Relaxed structures: FeSe2

Films of FeSe2 with (001) faces were cut to different thicknesses. Each has the bulk's composition, and bare surfaces. The in-plane lattice was held at the bulk's, and all atoms relaxed.

The (001) surface of FeSe2 (Pa-3), 5.7 Å film, relaxed in PBEsol (doubtful):
12
Lattice="5.6869 0 0 0 5.6869 0 0 0 17.2891" pbc="T T F"
Se 4.883 2.043 6.552
Se 3.647 4.886 6.552
Fe 5.616 0.049 7.394
Fe 2.915 2.893 7.394
Se 2.093 0.751 7.815
Se 0.75 3.595 7.815
Se 4.936 0.751 9.474
Se 3.594 3.595 9.474
Fe 2.772 0.049 9.895
Fe 0.071 2.893 9.895
Se 2.04 2.043 10.737
Se 0.804 4.886 10.737

The (001) surface of FeSe2 (Pa-3), 8.6 Å film, relaxed in PBEsol (doubtful):
18
Lattice="5.6869 0 0 0 5.6869 0 0 0 20.146" pbc="T T F"
Se 4.906 2.039 6.545
Se 3.624 4.882 6.545
Fe 5.629 0.036 7.354
Fe 2.901 2.879 7.354
Se 2.119 0.725 7.864
Se 0.725 3.568 7.864
Se 4.96 0.729 9.38
Se 3.571 3.573 9.38
Fe 2.843 0 10.073
Fe 0 2.843 10.073
Se 2.116 2.114 10.766
Se 0.727 4.958 10.766
Se 4.962 2.118 12.282
Se 3.568 4.962 12.282
Fe 2.786 2.808 12.792
Fe 0.058 5.651 12.792
Se 2.063 0.805 13.601
Se 0.781 3.648 13.601

The (001) surface of FeSe2 (Pa-3), 11.4 Å film, relaxed in PBEsol (doubtful):
24
Lattice="5.6869 0 0 0 5.6869 0 0 0 23.0028" pbc="T T F"
Se 4.908 2.048 6.55
Se 3.622 4.891 6.55
Fe 5.629 0.043 7.356
Fe 2.902 2.886 7.356
Se 2.116 0.734 7.872
Se 0.727 3.577 7.872
Se 4.962 0.73 9.382
Se 3.568 3.573 9.382
Fe 2.842 0.002 10.067
Fe 0.002 2.846 10.067
Se 2.129 2.13 10.798
Se 0.715 4.974 10.798
Se 4.972 2.13 12.205
Se 3.558 4.974 12.205
Fe 5.685 0.002 12.936
Fe 2.845 2.846 12.936
Se 2.119 0.73 13.621
Se 0.725 3.573 13.621
Se 4.959 0.734 15.13
Se 3.571 3.577 15.13
Fe 2.785 0.043 15.647
Fe 0.058 2.886 15.647
Se 2.065 2.048 16.452
Se 0.778 4.891 16.452
